Monoclinic Hf3NbN4 from first principles

The starting structure is that of HfN (Fm-3m), with 1/4 of the Hf replaced by Nb in one ordered arrangement.

Method
PBEsol: plane-wave DFT (VASP), gave the structure
SevenNet-0: machine-learned potential, relaxed for itself

Computing times, on virtual CPUs of a shared server
Method | k-points | One run
PBEsol (VASP) | 12×12×7 | 3 min on 4 CPUs
SevenNet-0 | n/a | under 1 s on 1 CPU
One run is the wall time to compute the 8-atom cell from scratch, at fixed geometry with those k-points, plus any analysis of its bands, orbitals and charges, which differs between methods.

The density of states is a broadened average over interpolated bands, and can be 20% or more from the value at the Fermi level itself.

Structure
The crystal is monoclinic (C2/m). Its primitive cell in extended XYZ format, in Å:
8
Lattice="5.2181 -1.5748 -0.0236 5.2181 1.5748 -0.0236 -0.973 0 5.4238" pbc="T T T"
N 8.975 0 0.677
N 3.294 0 3.322
N 6.17 0 2.055
N 0.488 0 4.7
Nb 5.218 0 -0.024
Hf 7.162 0 4.074
Hf 2.301 0 1.302
Hf -0.487 0 2.712

Properties
Method | Formation energy (eV/atom) | Bulk modulus (GPa) | Density of states within 0.4 eV of E_F (states/eV per atom)
PBEsol | −1.815 | n/a | 0.31
SevenNet-0 | −1.615 | 306 | n/a

Stability
At 0 K, SevenNet-0 finds it unstable, with imaginary vibration in a supercell of 64 atoms (down to 51i cm⁻¹).